Crystal record: SrNi2O3 (Cmmm)

This crystal was derived from SrCu2O3 (Cmmm) by replacing Cu by Ni.

Method
Structure relaxed by r2SCAN in our DFT code. Also run on that structure: RPA@r2SCAN (VASP). Relaxed separately: PBEsol (GPAW).

Computing times, on virtual CPUs of a shared AMD EPYC server
Method | k-points | One run
r2SCAN (our DFT code) | 9×9×10 | not given
r2SCAN (GPAW) | 9×9×10 | 13 min on 8 CPUs
PBEsol (GPAW) | 9×9×10 | 3.3 min on 8 CPUs
LAK (VASP) | 9×9×10 | not given
HSE06 (VASP) | 8×8×8 | not given
RPA@r2SCAN (VASP) | n/a | not given
PBEsol+DMFT (w2dynamics) | 10×10×10 | not given
One run is the wall time to compute the 6-atom cell from scratch, at fixed geometry with those k-points, plus any analysis of its bands, orbitals and charges, which differs between methods. HSE06 (VASP) takes its exact exchange from every second k-point along each axis. The RPA's time for a cell covers about twenty starts of its program, on the primitive cell and several k-meshes, which count as one run. DMFT's k-points and times are for primitive cells, which can have fewer atoms, and one run covers its bands and all the iterations of its loop.

r2SCAN tends to overstate a metal's moments. r2SCAN often misses the gap of magnetic compounds like this one. The RPA's numerical error is about 5 meV per atom in a crystal with a clear gap and 15 in one without (40 in a magnetic metal), or at times three times that, so it doesn't resolve smaller differences. Its formation energies count from magnetic elements whose own energies can be 0.1 to 0.2 eV per atom off. The density of states is a broadened average over interpolated bands, and can be 20% or more from the value at the Fermi level itself. The spins were started parallel, and another order may lie lower.

Structure
The crystal is orthorhombic (Cmmm). Its primitive cell in fractional coordinates:
a, b, c = 6.027, 6.027, 3.59 Å; α, β, γ = 90°, 90°, 143.86°
O 0.5 0.5 0.5
O 0.8251 0.1749 0.5
O 0.1749 0.8251 0.5
Ni 0.6631 0.3369 0.5
Ni 0.3369 0.6631 0.5
Sr 0 0 0

Stability
At 0 K, the machine-learned potential PET-OMat-S finds no imaginary vibration in a supercell of 48 atoms.

Properties
Property | Method and value
Formation energy (eV/atom) | r2SCAN gives −1.643, PBEsol gives −1.440, RPA@r2SCAN gives −1.600
Spin moment per atom (μB) | r2SCAN gives 0.13, PBEsol gives 0.13
Volume per atom (Å³) | r2SCAN gives 12.82, PBEsol gives 12.69
Density of states at E_F (states/eV per atom) | r2SCAN gives 0.42, PBEsol gives 0.65

It has no band gap in r2SCAN, and the states at the Fermi level are mainly Ni d. With 12×12×13 k-points in place of 9×9×10, r2SCAN gives a spin moment per atom of 0.17 μB. The hybrid HSE06 in our DFT code has no result, as its electronic state failed the program's own checks. Dynamical mean-field theory (PBEsol+DMFT in w2dynamics; U = 8.9 eV and J = 0.93 eV on Ni d; a static U of 8 eV on O p) describes the paramagnet at 600 K. Such results depend on U and J, and a gap is typically 0.6 eV off. The paramagnet is an insulator, whose states are 54% Ni d just below the gap and 66% just above. It has a gap of about 1.2 eV and unscreened d moments of up to 1.8 μB.